Computed properties of Mn11FePt4Pd2Ni2 (I4mm)

This crystal was modelled from Fe6Pt2PdNi (P4mm; itself made from Fe3Ni2 by substitution) by replacing 91.7% of the Fe by Mn in an ordered pattern.

We optimised the atoms and lattice with plane-wave PBEsol, keeping the symmetry. For comparison we relaxed it with the machine-learned potential PET-OMat-S and r2SCAN.

Computing times, on virtual CPUs of a shared Intel Xeon server
Method | k-points | One run
PBEsol | 8×8×8 | 4 min on 8 CPUs
r2SCAN | 8×8×8 | 2.7 min on 8 CPUs
PET-OMat-S | n/a | under 1 s on 1 CPU
One run is the wall time to compute the 20-atom cell from scratch, at fixed geometry with those k-points, plus any analysis of its bands, orbitals and charges, which differs between methods.

The formation energy's elemental references include antiferromagnetic fcc Mn. The density of states is a broadened average over interpolated bands, and can be 20% or more from the value at the Fermi level itself. The spins were started parallel, and another order may lie lower.

Tetragonal, I4mm (No. 107), with a = 3.982 Å, c = 33.176 Å
Mn 4b (0, 1/2, 0.4579), 4b (0, 1/2, 0.0457), 4b (0, 1/2, 0.1523), 4b (0, 1/2, 0.2434), 4b (0, 1/2, 0.3508), 2a (0, 0, 0.0013)
Fe 2a (0, 0, 0.5017)
Ni 2a (0, 0, 0.1980), 2a (0, 0, 0.6981)
Pd 2a (0, 0, 0.2965), 2a (0, 0, 0.7967)
Pt 2a (0, 0, 0.0988), 2a (0, 0, 0.5981), 2a (0, 0, 0.4057), 2a (0, 0, 0.9050)

At 0 K, PET-OMat-S finds no imaginary vibration in a supercell of 80 atoms.

Property | Method and value
Formation energy (eV/atom) | PET-OMat-S gives −0.163
Spin moment per atom (μB) | r2SCAN gives 2.57
Volume per atom (Å³) | PET-OMat-S gives 13.93
Bulk modulus (GPa) | PET-OMat-S gives 129
Density of states within 0.4 eV of E_F (states/eV per atom) | r2SCAN gives 0.41